Hg4ZnS4Te (Imm2)

This crystal was derived from Cd4ZnS4Te (Imm2; itself made from Cd5S4Te by substitution) by replacing Cd by Hg.

How was it computed?
We optimised the atoms and lattice with plane-wave r2SCAN in our DFT code, keeping the symmetry. For comparison we relaxed it with the hybrid HSE06 (our DFT code) and PBEsol (our DFT code).

Computing times, on virtual CPUs of a shared AMD EPYC server
Method | k-points | One run
r2SCAN (our DFT code) | 7×7×7 | 3.8 min on 1 CPU
PBEsol (our DFT code) | 7×7×7 | 2.6 min on 1 CPU
r2SCAN+SOC (our DFT code) | 7×7×7 | 5.9 min on 6 CPUs
r2SCANh (our DFT code) | 4×4×4 | 3.1 min on 4 CPUs
HSE06 (our DFT code) | 4×4×4 | 3.1 min on 2 CPUs
One run is the wall time to compute the 10-atom cell from scratch, at fixed geometry with those k-points, plus any analysis of its bands, orbitals and charges, which differs between methods. Semilocal runs correct the energies, forces and stresses of r2SCANh (our DFT code) and HSE06 (our DFT code) for a coarse k-mesh, and a single run's time leaves them out.

Spin-orbit coupling is left out of the properties listed below, though the crystal holds Hg and Te. The formation energy's elemental references include the S8 molecule. The HSE06 k-mesh is coarse, which can put its gap about 0.1 eV off.

Where are the atoms?
{"space_group": "Imm2 (No. 44)", "abc_angstrom": [4.194, 4.2, 29.855], "angles": [90, 90, 90], "sites": [["S", "2b", 0, 0.5, 0.1425], ["S", "2b", 0.5, 0, 0.0431], ["S", "2b", 0.5, 0, 0.4437], ["S", "2b", 0, 0.5, 0.3665], ["Zn", "2a", 0, 0, 0.4052], ["Hg", "2a", 0, 0, 0.8162], ["Hg", "2a", 0, 0, 0.1924], ["Hg", "2a", 0, 0, 0.5926], ["Hg", "2a", 0, 0, 0.9934], ["Te", "2b", 0.5, 0, 0.2544]]}

What does the calculation predict?
Band gap (eV): r2SCAN gives 0.00, HSE06 gives 0.19, PBEsol gives 0.00
Formation energy (eV/atom): r2SCAN gives −0.334, HSE06 gives −0.359, PBEsol gives −0.276
Volume per atom (Å³): r2SCAN gives 26.29, HSE06 gives 26.31, PBEsol gives 25.63
Highest TO phonon at Γ (cm⁻¹): r2SCAN gives 269, PBEsol gives 273

It has no band gap in r2SCAN. The force field Stillinger-Weber disagrees on the highest TO phonon at Γ, giving 424 cm⁻¹. GAM in the program VASP disagrees on the formation energy, giving −0.079 eV/atom.

What is known of its stability?
At 0 K, r2SCAN finds a vibration that is very soft or unstable.